Relaxed structures: TiNbC2

Films of TiNbC2 with (10-10) faces were cut to different thicknesses. Each has the bulk's composition, and bare surfaces. Indices refer to the conventional cell of the ordered crystal (R-3m). On the cubic axes of the simpler crystal in which Ti and Nb aren't told apart, (10-10) is of the type {211}. The in-plane lattice was held at the bulk's, and all atoms relaxed.

The (10-10) surface of TiNbC2 (R-3m), 3.6 Å film, relaxed in PBEsol (VASP):
16
Lattice="15.1279 0 0 0 3.0966 0 0 0 15.6808" pbc="T T F"
C 5.836 0 6.703
C 13.424 0 6.837
Nb 4.451 1.548 6.803
Ti 12.091 1.548 6.788
C 9.772 1.548 6.965
C 2.242 1.548 7.098
Ti 7.596 1.548 7.28
Nb 0.077 1.548 7.424
Nb 10.008 0 8.257
Ti 2.49 0 8.401
C 7.843 0 8.583
C 0.314 0 8.716
C 11.79 1.548 8.844
Nb 5.634 0 8.878
Ti 13.123 0 8.893
C 4.25 1.548 8.977

The (10-10) surface of TiNbC2 (R-3m), 4.5 Å film, relaxed in PBEsol (VASP):
20
Lattice="15.1279 0 0 0 3.0966 0 0 0 16.5744" pbc="T T F"
C 8.827 1.548 6.592
C 1.36 1.548 6.684
Nb 5.092 1.548 6.706
Ti 12.635 1.548 6.745
Nb 9.94 0 7.255
Ti 2.432 0 7.36
C 6.255 0 7.436
C 13.756 0 7.377
C 3.801 1.548 8.238
Nb 0 1.548 8.287
Ti 7.564 1.548 8.287
C 11.327 1.548 8.336
C 8.872 0 9.138
C 1.372 0 9.197
Ti 12.696 0 9.215
Nb 5.188 0 9.32
Ti 2.493 1.548 9.83
Nb 10.036 1.548 9.869
C 13.768 1.548 9.891
C 6.301 1.548 9.983

The (10-10) surface of TiNbC2 (R-3m), 5.4 Å film, relaxed in PBEsol (VASP):
24
Lattice="15.1279 0 0 0 3.0966 0 0 0 17.468" pbc="T T F"
C 1.435 1.548 6.648
C 8.845 1.548 6.671
Ti 12.605 1.548 6.732
Nb 5.065 1.548 6.774
C 13.745 0 7.294
Ti 2.463 0 7.423
C 6.232 0 7.397
Nb 9.945 0 7.385
Nb 0.041 1.548 8.075
Ti 7.589 1.548 8.237
C 3.786 1.548 8.332
C 11.379 1.548 8.317
C 1.257 0 9.136
C 8.791 0 9.151
Ti 12.582 0 9.231
Nb 5.001 0 9.393
Ti 2.58 1.548 10.045
Nb 10.225 1.548 10.083
C 13.938 1.548 10.071
C 6.425 1.548 10.174
Ti 7.565 0 10.736
Nb 15.105 0 10.694
C 3.608 0 10.82
C 11.326 0 10.797
